Computed properties of Y2Cu2O2STe (P4mm)

The starting structure is a calculated one from the Open Quantum Materials Database.

Method
Structure relaxed by r2SCAN in our DFT code. Also run on that structure: G0W0@LDA (ABINIT). Relaxed separately: PBEsol (our DFT code).

Computing times, on virtual CPUs of a shared AMD EPYC server
Method | k-points | One run
r2SCAN (our DFT code) | 7×7×3 | 34 s on 1 CPU
PBEsol (our DFT code) | 7×7×3 | 16 s on 1 CPU
SCAN (VASP) | 7×7×3 | not given
DD-r2SCANH (VASP) | 4×4×2 | not given
HSE06 (our DFT code) | 4×4×2 | 55 s on 1 CPU
G0W0@LDA (ABINIT) | 3×3×1 | not given
One run is the wall time to compute the 8-atom cell from scratch, at fixed geometry with those k-points, plus any analysis of its bands, orbitals and charges, which differs between methods. One run of DD-r2SCANH (VASP) leaves out the run for its permittivity. Semilocal runs correct the energies, forces and stresses of HSE06 (our DFT code) for a coarse k-mesh, and a single run's time leaves them out.

The G0W0@LDA gap is rough, as its k-mesh is coarse. Spin-orbit coupling is left out of the properties listed below, though the crystal holds Te. The formation energy's elemental references include the S8 molecule.

Structure
The crystal is tetragonal (P4mm). Its primitive cell in JSON:
{"lattice_angstrom": [[3.9016, 0.0, 0.0], [0.0, 3.9016, 0.0], [0.0, 0.0, 8.8603]], "species": ["O", "O", "S", "Cu", "Cu", "Y", "Y", "Te"], "fractional": [[0.5, 0.0, 0.1251], [0.0, 0.5, 0.1251], [0.5, 0.5, 0.8228], [0.5, 0.0, 0.6742], [0.0, 0.5, 0.6742], [0.0, 0.0, 0.0009], [0.5, 0.5, 0.2491], [0.0, 0.0, 0.4643]]}

Stability
At 0 K, r2SCAN finds no imaginary vibration at the zone centre.

Properties
Property | Method and value
Band gap (eV) | r2SCAN gives 1.48, G0W0@LDA gives 1.61, PBEsol gives 1.14
Formation energy (eV/atom) | r2SCAN gives −2.142, PBEsol gives −1.983
Volume per atom (Å³) | r2SCAN gives 16.86, PBEsol gives 16.31
Mean static permittivity | r2SCAN gives 20.4

In r2SCAN the gap is direct; the valence edge is mainly Te p and Cu d. The hybrid DD-r2SCANH in the program VASP disagrees on the band gap, giving 2.30 eV. VdW-DF2 in the program VASP disagrees on the volume per atom, giving 18.57 Å³. evGW@r2SCAN in the program VASP has no result, as its cycles of GW didn't settle.